Relaxed structures from a DFT study of InGaZnO4 (R3m) with Lu on 25% of the Ga sites (3.1×10²¹ cm⁻³); crystal with Ga and Zn in separate layers, periodic array of neutral dopants, at the undoped r2SCAN lattice

They can include metastable forms, forms that only their symmetry keeps from distorting, and reference structures, such as a clean host or a free molecule. Many lattices were held, and may come from another functional.

A doped cell at another concentration (8 Ga, 9 In, 1 Lu, 36 O and 9 Zn atoms), relaxed in r2SCAN on the undoped crystal's lattice:
63
Lattice="-4.966 8.6013 0 9.932 0 0 4.966 -0.9557 -8.5883" pbc="T T T"
O 8.277 6.688 -8.249
O 4.969 0.969 -8.048
O 8.276 0.966 -8.026
O 11.584 0.97 -8.046
O 3.31 3.822 -8.033
O 6.613 3.813 -8.042
O 9.939 3.813 -8.041
O 1.661 6.68 -8.044
O 4.958 6.68 -8.045
Ga 4.987 0.99 -6.064
Ga 8.274 0.958 -6.059
Ga 11.564 0.99 -6.064
O 3.309 1.906 -6.098
O 6.626 1.908 -6.067
O 9.924 1.908 -6.065
Ga 3.31 3.821 -6.069
Ga 6.604 3.787 -6.063
Ga 9.946 3.788 -6.063
O 8.275 4.631 -6.094
O 1.65 4.78 -6.083
O 4.969 4.781 -6.084
Ga 1.693 6.693 -6.059
Ga 4.924 6.694 -6.059
Lu 8.275 6.69 -6.106
O 0.128 7.721 -6.097
O 3.308 7.655 -6.088
O 6.49 7.721 -6.096
O 1.668 0.961 -4.108
O 4.951 0.961 -4.109
O 8.274 0.952 -4.112
O -0.002 3.832 -4.104
O 3.309 3.817 -4.128
O 6.619 3.833 -4.105
O 1.655 6.69 -4.102
O 4.962 6.69 -4.103
O -1.656 6.688 -3.98
In 6.616 1.918 -3.058
In 9.934 1.918 -3.057
In 1.653 4.777 -3.053
In 4.964 4.777 -3.053
In 3.309 1.915 -3.04
In 8.275 4.771 -2.982
In 3.309 7.644 -3.016
In 0.004 7.651 -2.998
In 6.616 7.652 -2.998
O 3.309 0.027 -1.959
O 6.612 0.02 -2.001
O 9.938 0.02 -2
O 1.655 2.869 -1.991
O 4.962 2.87 -1.99
O 8.275 2.855 -1.98
O 0.021 5.724 -1.964
O 3.309 5.713 -2.008
O 6.597 5.725 -1.963
Zn 3.31 5.689 -0.055
Zn 0.035 0.021 -0.045
Zn 3.309 0.009 -0.004
Zn 6.586 0.022 -0.044
Zn 1.658 2.867 -0.032
Zn 4.962 2.867 -0.03
Zn 8.276 2.865 -0.012
Zn 0.002 5.73 -0.006
Zn 6.617 5.73 -0.005

A doped cell (Ga3In4LuZn4O16), relaxed in r2SCAN on the undoped crystal's lattice:
{"group": "R3m", "cell": {"a": 6.621, "c": 25.765}, "sites": [["Ga", "9b", 0.1668, 0.3336, 0.4017], ["In", "3a", 0, 0, 0.2832], ["In", "9b", 0.0013, 0.5006, 0.2837], ["Lu", "3a", 0, 0, 0.0706], ["O", "3a", 0, 0, 0.1535], ["O", "3a", 0, 0, 0.4028], ["O", "3a", 0, 0, 0.5767], ["O", "3a", 0, 0, 0.9886], ["O", "9b", 0.0008, 0.5004, 0.5771], ["O", "9b", 0.0024, 0.5012, 0.1456], ["O", "9b", 0.0025, 0.5012, 0.9923], ["O", "9b", 0.0218, 0.5109, 0.403], ["Zn", "3a", 0, 0, 0.5006], ["Zn", "9b", 0.0059, 0.503, 0.5019]]}
